Crystal record: HfNbO4 (I41/a)

HfNbO4 was modelled from HfZrO4 (P-4m2; itself made from ZrO2 by substitution) by replacing Zr by Nb, then relaxing it anew from a structure of space group I41/a.

How was it computed?
PBEsol: plane-wave DFT (GPAW), gave the structure
MACE-MPA-0: machine-learned potential, relaxed for itself

Computing times, on virtual CPUs of a shared server
Method | k-points | One run
PBEsol (GPAW) | 8×8×8 | 5.5 min on 8 CPUs
LAK (VASP) | 8×8×8 | not given
MACE-MPA-0 | n/a | under 1 s on 1 CPU
One run is the wall time to compute the 12-atom cell from scratch, at fixed geometry with those k-points, plus any analysis of its bands, orbitals and charges, which differs between methods.

Where are the atoms?
The crystal is tetragonal (I41/a). Its primitive cell in POSCAR format:
HfNbO4
1.0
-2.5113 2.5113 5.0987
2.5113 -2.5113 5.0987
2.5113 2.5113 -5.0987
O Nb Hf
8 2 2
Direct
0.6565 0.1793 0.0348
0.6055 0.6283 0.5348
0.8207 0.8555 0.4772
0.3717 0.9065 0.9772
0.3783 0.3435 0.5228
0.9293 0.3945 0.0228
0.0935 0.0707 0.4652
0.1445 0.6217 0.9652
0.5 0.5 0
0.25 0.75 0.5
0 0 0
0.75 0.25 0.5

What is known of its stability?
At 0 K, MACE-MPA-0 finds it unstable against strain. In PBEsol another structure, of space group Cmmm, lies 36 meV/atom lower.

What does the calculation predict?
Property | Method and value
Formation energy (eV/atom) | PBEsol gives −2.959, MACE-MPA-0 gives −3.054
Volume per atom (Å³) | PBEsol gives 10.72, MACE-MPA-0 gives 11.19

It has no band gap in PBEsol, and the states at the Fermi level are mainly Nb d.